Relaxed structures: RuSn2

In RuSn2, one Sn atom in 16 was replaced by As or In. All runs used one cell of 24 atoms, in which the atoms and the lattice relaxed.

As substituting for Sn in RuSn2 (I4/mcm), 1 in 16, relaxed in r2SCAN:
{"group": "Imm2", "cell": {"a": 8.919, "b": 11.542, "c": 9.015}, "sites": [["As", "2a", 0, 0, 0.6578], ["Ru", "8e", 0.2367, 0.1218, 0.7448], ["Ru", "8e", 0.2457, 0.1255, 0.2535], ["Sn", "2a", 0, 0, 0.3453], ["Sn", "2b", 0, 0.5, 0.3335], ["Sn", "2b", 0, 0.5, 0.6652], ["Sn", "4c", 0.1611, 0, 0.0019], ["Sn", "4c", 0.1653, 0.5, 0.999], ["Sn", "4d", 0, 0.2537, 0.8387], ["Sn", "4d", 0, 0.2547, 0.165], ["Sn", "8e", 0.1638, 0.2551, 0.4989]]}

As substituting for Sn in RuSn2 (I4/mcm), 1 in 16, relaxed in PBEsol:
{"group": "Imm2", "cell": {"a": 8.887, "b": 11.432, "c": 8.977}, "sites": [["As", "2a", 0, 0, 0.6594], ["Ru", "8e", 0.2376, 0.1219, 0.7453], ["Ru", "8e", 0.2463, 0.1254, 0.2529], ["Sn", "2a", 0, 0, 0.346], ["Sn", "2b", 0, 0.5, 0.3341], ["Sn", "2b", 0, 0.5, 0.6645], ["Sn", "4c", 0.1609, 0, 0.0018], ["Sn", "4c", 0.165, 0.5, 0.9992], ["Sn", "4d", 0, 0.2529, 0.8384], ["Sn", "4d", 0, 0.2539, 0.1644], ["Sn", "8e", 0.1635, 0.2543, 0.4989]]}

In substituting for Sn in RuSn2 (I4/mcm), 1 in 16, relaxed in r2SCAN:
{"group": "Imm2", "cell": {"a": 9.038, "b": 11.557, "c": 9.005}, "sites": [["In", "2a", 0, 0, 0.6689], ["Ru", "8e", 0.2455, 0.3737, 0.2515], ["Ru", "8e", 0.249, 0.3751, 0.7487], ["Sn", "2a", 0, 0, 0.3325], ["Sn", "2b", 0, 0.5, 0.3377], ["Sn", "2b", 0, 0.5, 0.6641], ["Sn", "4c", 0.1646, 0, 0.9983], ["Sn", "4c", 0.1649, 0.5, 0.0011], ["Sn", "4d", 0, 0.2483, 0.8349], ["Sn", "4d", 0, 0.2492, 0.1623], ["Sn", "8e", 0.1631, 0.2479, 0.5006]]}

In substituting for Sn in RuSn2 (I4/mcm), 1 in 16, relaxed in PBEsol:
{"group": "Imm2", "cell": {"a": 9.006, "b": 11.429, "c": 8.973}, "sites": [["In", "2a", 0, 0, 0.6676], ["Ru", "8e", 0.246, 0.374, 0.2515], ["Ru", "8e", 0.2492, 0.375, 0.7487], ["Sn", "2a", 0, 0, 0.3343], ["Sn", "2b", 0, 0.5, 0.3381], ["Sn", "2b", 0, 0.5, 0.6635], ["Sn", "4c", 0.1639, 0, 0.9986], ["Sn", "4c", 0.164, 0.5, 0.0009], ["Sn", "4d", 0, 0.2483, 0.8355], ["Sn", "4d", 0, 0.2494, 0.1619], ["Sn", "8e", 0.1626, 0.2481, 0.5005]]}
